Relaxed structures: WAu4

A uniaxial stress strained WAu4 along [100]. Positive strain is tensile. Indices refer to the conventional cell of the ordered crystal (I4/m). On the cubic axes of the simpler crystal in which Au and W aren't told apart, [100] is of the type <310>. The atoms and the rest of the lattice relaxed, so that the only stress is the imposed one.

WAu4 (I4/m), relaxed in PBEsol (GPAW):
{"group": "I4/m", "cell": {"a": 6.379, "c": 4.13}, "sites": [["Au", "8h", 0.1058, 0.7047, 0.5], ["W", "2a", 0, 0, 0]]}

WAu4 (I4/m), -2% uniaxial strain along [100], relaxed in r2SCAN (VASP):
{"group": "C2/m", "cell": {"a": 8.938, "b": 4.211, "c": 6.262, "beta": 133.78}, "sites": [["Au", "4i", 0.1065, 0.5, 0.8109], ["Au", "4i", 0.2062, 0, 0.5996], ["W", "2a", 0, 0, 0]]}

WAu4 (I4/m), -2% uniaxial strain along [100], relaxed in PBEsol (GPAW):
{"group": "C2/m", "cell": {"a": 8.924, "b": 4.166, "c": 6.251, "beta": 133.81}, "sites": [["Au", "4i", 0.1056, 0.5, 0.8093], ["Au", "4i", 0.2056, 0, 0.5998], ["W", "2a", 0, 0, 0]]}

WAu4 (I4/m), -1% uniaxial strain along [100], relaxed in r2SCAN (VASP):
{"group": "C2/m", "cell": {"a": 8.99, "b": 4.19, "c": 6.326, "beta": 134.4}, "sites": [["Au", "4i", 0.1065, 0.5, 0.8114], ["Au", "4i", 0.2058, 0, 0.5992], ["W", "2a", 0, 0, 0]]}

WAu4 (I4/m), -1% uniaxial strain along [100], relaxed in PBEsol (GPAW):
{"group": "C2/m", "cell": {"a": 8.975, "b": 4.147, "c": 6.315, "beta": 134.42}, "sites": [["Au", "4i", 0.1057, 0.5, 0.8099], ["Au", "4i", 0.2051, 0, 0.5994], ["W", "2a", 0, 0, 0]]}

WAu4 (I4/m), +1% uniaxial strain along [100], relaxed in r2SCAN (VASP):
{"group": "C2/m", "cell": {"a": 9.037, "b": 4.157, "c": 6.358, "beta": 134.43}, "sites": [["Au", "4i", 0.1065, 0.5, 0.8113], ["Au", "4i", 0.2059, 0, 0.5994], ["W", "2a", 0, 0, 0]]}

WAu4 (I4/m), +1% uniaxial strain along [100], relaxed in PBEsol (GPAW):
{"group": "C2/m", "cell": {"a": 9.026, "b": 4.113, "c": 6.349, "beta": 134.45}, "sites": [["Au", "4i", 0.1057, 0.5, 0.81], ["Au", "4i", 0.2052, 0, 0.5995], ["W", "2a", 0, 0, 0]]}

WAu4 (I4/m), +2% uniaxial strain along [100], relaxed in r2SCAN (VASP):
{"group": "C2/m", "cell": {"a": 9.044, "b": 4.142, "c": 6.326, "beta": 133.89}, "sites": [["Au", "4i", 0.1064, 0.5, 0.8108], ["Au", "4i", 0.2065, 0, 0.6], ["W", "2a", 0, 0, 0]]}

WAu4 (I4/m), +2% uniaxial strain along [100], relaxed in PBEsol (GPAW):
{"group": "C2/m", "cell": {"a": 9.036, "b": 4.098, "c": 6.32, "beta": 133.94}, "sites": [["Au", "4i", 0.1056, 0.5, 0.8095], ["Au", "4i", 0.2058, 0, 0.6], ["W", "2a", 0, 0, 0]]}

WAu4 (I4/m), +2% uniaxial strain along [100], other dimensions held, relaxed in r2SCAN (VASP):
{"group": "C2/m", "cell": {"a": 9.128, "b": 4.173, "c": 6.39, "beta": 134.43}, "sites": [["Au", "4i", 0.107, 0.5, 0.812], ["Au", "4i", 0.207, 0, 0.5999], ["W", "2a", 0, 0, 0]]}

WAu4 (I4/m), +2% uniaxial strain along [100], other dimensions held, relaxed in PBEsol (GPAW):
{"group": "C2/m", "cell": {"a": 9.112, "b": 4.129, "c": 6.379, "beta": 134.43}, "sites": [["Au", "4i", 0.1061, 0.5, 0.8105], ["Au", "4i", 0.2061, 0, 0.5998], ["W", "2a", 0, 0, 0]]}
